Tetragonal URuSn5 from first principles

URuSn5 was built from UNiGa5 (P4/mmm) by replacing Ni by Ru, then replacing Ga by Sn.

Method
We optimised the atoms and lattice with plane-wave PBEsol in our DFT code, keeping the symmetry. We then ran the hybrid HSE06 (our DFT code) on the result.

Computing times, on virtual CPUs of a shared AMD EPYC server
Method | k-points | One run
PBEsol (our DFT code) | 8×8×5 | 2.4 min on 1 CPU
r2SCAN (VASP) | 8×8×5 | not given
HSE06 (our DFT code) | 7×7×4 | 4.2 min on 16 CPUs
HSEsol (our DFT code) | 7×7×4 | 2 min on 16 CPUs
One run is the wall time to compute the 7-atom cell from scratch, at fixed geometry with those k-points, plus any analysis of its bands, orbitals and charges, which differs between methods.

In compounds of U, Np and Pu the orbital moment opposes the spin and is usually the larger, so a spin moment doesn't compare with a measured moment. Several 5f metals to which DFT gives moments, such as δ-Pu and UAl2, really have no magnetic order. Spin-orbit coupling is strong in a 5f shell, and a method leaves it out unless its name or settings say otherwise. PBEsol: Without a Hubbard U, the 5f levels lie too near the Fermi level, and PBEsol's volumes for magnetic 5f compounds are typically 4 to 5% below the measured ones. HSE06: A partly filled 5f shell can settle in one of several states, which need not be the lowest, nor the same in every cell. HSE06 tends to make a metal's bands too wide and its moments too large, so a GGA is often nearer to measurement. Bulk URuSn5 was computed with parallel spins. At its relaxed geometry under PBEsol, the lower of two antiparallel starts ends within 15 meV per magnetic atom, so the true order is left open.

Properties
Property | PBEsol | HSE06
Formation energy (eV/atom) | −0.134 | n/a
Spin moment per atom (μB) | 0.34 | 0.34
Volume per atom (Å³) | 22.48 | n/a
Bulk modulus (GPa) | 95 | n/a

It has no band gap in PBEsol, and the states at the Fermi level are mainly U f. It has none in HSE06 or HSEsol either. GAM in the program VASP disagrees on the spin moment per atom, giving 0.00 μB.

Stability
At 0 K, PBEsol finds no imaginary vibration at the zone centre.

Structure
data_URuSn5
_symmetry_space_group_name_H-M 'P4/mmm'
_symmetry_Int_Tables_number 123
_cell_length_a 4.561
_cell_length_b 4.561
_cell_length_c 7.565
_cell_angle_alpha 90
_cell_angle_beta 90
_cell_angle_gamma 90
loop_
_atom_site_label
_atom_site_fract_x
_atom_site_fract_y
_atom_site_fract_z
Ru1 0 0 0.5
Sn1 0 0.5 0.3004
Sn2 0.5 0.5 0
U1 0 0 0